Relaxed structures: SrZnO2

In SrZnO2, every Zn atom was replaced by Ca or Cd. Each began in the structure of SrZnO2, and the atoms and the lattice relaxed within its symmetry.

SrZnO2 (Pnma), relaxed in r2SCAN+D3(BJ)-ATM (our DFT code):
{"group": "Pnma", "cell": {"a": 5.795, "b": 3.328, "c": 11.295}, "sites": [["O", "4c", 0.0513, 0.25, 0.2581], ["O", "4c", 0.2395, 0.75, 0.0408], ["Sr", "4c", 0.1903, 0.25, 0.8687], ["Zn", "4c", 0.2036, 0.75, 0.6305]]}

SrZnO2 (Pnma), relaxed in LDA (SIESTA):
{"group": "Pnma", "cell": {"a": 5.696, "b": 3.292, "c": 11.092}, "sites": [["O", "4c", 0.0783, 0.25, 0.2574], ["O", "4c", 0.2482, 0.25, 0.5355], ["Sr", "4c", 0.164, 0.25, 0.8652], ["Zn", "4c", 0.1707, 0.75, 0.6243]]}

SrCaO2 (Pnma), relaxed in r2SCAN (our DFT code):
{"group": "Pnma", "cell": {"a": 6.075, "b": 3.508, "c": 11.855}, "sites": [["Ca", "4c", 0.096, 0.75, 0.6076], ["O", "4c", 0.1454, 0.25, 0.2451], ["O", "4c", 0.2373, 0.25, 0.5076], ["Sr", "4c", 0.0908, 0.25, 0.8591]]}

SrCaO2 (Pnma), relaxed in r2SCAN+D3(BJ)-ATM (our DFT code):
{"group": "Pnma", "cell": {"a": 6.055, "b": 3.493, "c": 11.823}, "sites": [["Ca", "4c", 0.0958, 0.75, 0.6075], ["O", "4c", 0.1462, 0.25, 0.2454], ["O", "4c", 0.2378, 0.25, 0.5074], ["Sr", "4c", 0.091, 0.25, 0.8591]]}

SrCaO2 (Pnma), relaxed in LDA (SIESTA):
{"group": "Pnma", "cell": {"a": 5.967, "b": 3.446, "c": 11.662}, "sites": [["Ca", "4c", 0.0955, 0.75, 0.6073], ["O", "4c", 0.1487, 0.25, 0.2461], ["O", "4c", 0.2385, 0.25, 0.5073], ["Sr", "4c", 0.0912, 0.25, 0.8589]]}

SrCdO2 (Pnma), relaxed in PBEsol (our DFT code):
{"group": "Pnma", "cell": {"a": 5.932, "b": 3.437, "c": 11.645}, "sites": [["Cd", "4c", 0.098, 0.75, 0.6055], ["O", "4c", 0.1425, 0.25, 0.2495], ["O", "4c", 0.2469, 0.25, 0.5069], ["Sr", "4c", 0.0989, 0.25, 0.8561]]}

SrCdO2 (Pnma), relaxed in r2SCAN+D3(BJ)-ATM (our DFT code):
{"group": "Pnma", "cell": {"a": 5.955, "b": 3.445, "c": 11.679}, "sites": [["Cd", "4c", 0.0961, 0.75, 0.606], ["O", "4c", 0.1445, 0.25, 0.2489], ["O", "4c", 0.2446, 0.25, 0.507], ["Sr", "4c", 0.0975, 0.25, 0.8567]]}

SrCdO2 (Pnma), relaxed in LDA (SIESTA):
{"group": "Pnma", "cell": {"a": 5.871, "b": 3.406, "c": 11.563}, "sites": [["Cd", "4c", 0.0966, 0.75, 0.6054], ["O", "4c", 0.146, 0.25, 0.2496], ["O", "4c", 0.2468, 0.25, 0.5061], ["Sr", "4c", 0.0973, 0.25, 0.8561]]}

SrCdO2 (Pnma), held on the lattice of SrZnO2, relaxed in r2SCAN (our DFT code):
{"group": "Pnma", "cell": {"a": 5.818, "b": 3.337, "c": 11.33}, "sites": [["Cd", "4c", 0.0937, 0.75, 0.6055], ["O", "4c", 0.1492, 0.25, 0.2492], ["O", "4c", 0.2499, 0.75, 0.0057], ["Sr", "4c", 0.0959, 0.25, 0.8568]]}

SrCdO2 (Pnma), held on the lattice of SrZnO2, relaxed in PBEsol (our DFT code):
{"group": "Pnma", "cell": {"a": 5.793, "b": 3.317, "c": 11.253}, "sites": [["Cd", "4c", 0.0952, 0.75, 0.6048], ["O", "4c", 0.1481, 0.25, 0.2498], ["O", "4c", 0.2467, 0.75, 0.0054], ["Sr", "4c", 0.0969, 0.25, 0.8563]]}

SrCdO2 (Pnma), held on the lattice of SrZnO2, relaxed in r2SCAN+D3(BJ)-ATM (our DFT code):
{"group": "Pnma", "cell": {"a": 5.795, "b": 3.328, "c": 11.295}, "sites": [["Cd", "4c", 0.0936, 0.75, 0.6053], ["O", "4c", 0.1497, 0.25, 0.2492], ["O", "4c", 0.2493, 0.75, 0.0056], ["Sr", "4c", 0.0958, 0.25, 0.8568]]}

SrCdO2 (Pnma), held on the lattice of SrZnO2, relaxed in LDA (SIESTA):
{"group": "Pnma", "cell": {"a": 5.695, "b": 3.292, "c": 11.092}, "sites": [["Cd", "4c", 0.0953, 0.75, 0.6042], ["O", "4c", 0.1496, 0.25, 0.2499], ["O", "4c", 0.2451, 0.75, 0.0047], ["Sr", "4c", 0.0961, 0.25, 0.8559]]}
